Tetragonal Li2CdPbO4 from first principles

The starting structure is a calculated one from the Alexandria database (agm004787070).

The geometry is from HSE06 (VASP, 520 eV cutoff) under symmetry constraints. Single-point runs followed with G0W0@HSE06 (VASP). Values from r2SCAN (VASP) and the machine-learned potential SevenNet-0 follow a separate relaxation.

Computing times, on virtual CPUs of a shared Intel Xeon server
Method | k-points | One run
HSE06 (VASP) | 3×3×3 | not given
r2SCAN (VASP) | 7×7×7 | not given
r2SCAN+D3(BJ) (GPAW) | 7×7×7 | 5.1 min on 2 CPUs
TASK (VASP) | 7×7×7 | not given
r2SCANh (VASP) | 4×4×4 | not given
G0W0@HSE06 (VASP) | 3×3×3 | not given
evGW@r2SCAN (VASP) | 3×3×3 | not given
SevenNet-0 | n/a | under 1 s on 1 CPU
One run is the wall time to compute the 8-atom cell from scratch, at fixed geometry with those k-points, plus any analysis of its bands, orbitals and charges, which differs between methods. Semilocal runs correct the energies, forces and stresses of HSE06 (VASP) for a coarse k-mesh, and a single run's time leaves them out.

The G0W0@HSE06 gap is rough, as its basis and k-mesh aren't fully converged. Spin-orbit coupling is left out of the properties listed below, though the crystal holds Pb. The HSE06 k-mesh is coarse, which can put its gap about 0.05 eV off.

The crystal is tetragonal, I-42m (No. 121), with a = 5.081 Å, c = 8.064 Å. Its sites are Li 4d (0, 1/2, 1/4); O 8i (0.262, 0.262, 0.358); Cd 2b (0, 0, 1/2); Pb 2a (0, 0, 0). Li has 4 O at 2.00 Å; Cd has 4 O at 2.20 Å; Pb has 4 O at 2.06 Å.

Band gap (eV): HSE06 gives 2.20, G0W0@HSE06 gives 2.69, r2SCAN gives 1.09
Formation energy (eV/atom): HSE06 gives −1.345, r2SCAN gives −1.501, SevenNet-0 gives −1.350
Volume per atom (Å³): HSE06 gives 13.01, r2SCAN gives 12.59, SevenNet-0 gives 14.02
Bulk modulus (GPa): SevenNet-0 gives 59
Harmonic-mean electron mass (m_e): r2SCAN gives 0.241
Shear modulus (GPa): SevenNet-0 gives 22

In HSE06 the valence edge is mainly O p; the conduction edge is mainly O p and Pb s. evGW@r2SCAN tends to overestimate gaps. The self-consistent evGW@r2SCAN in the program VASP gives a band gap of 2.54 eV. TASK in the program VASP disagrees on the harmonic-mean electron mass, giving 0.340 m_e.

At 0 K, PBEsol in the program VASP finds a vibration that is very soft or unstable, though local-orbital PBEsol in the program SIESTA finds no imaginary vibration at the zone centre.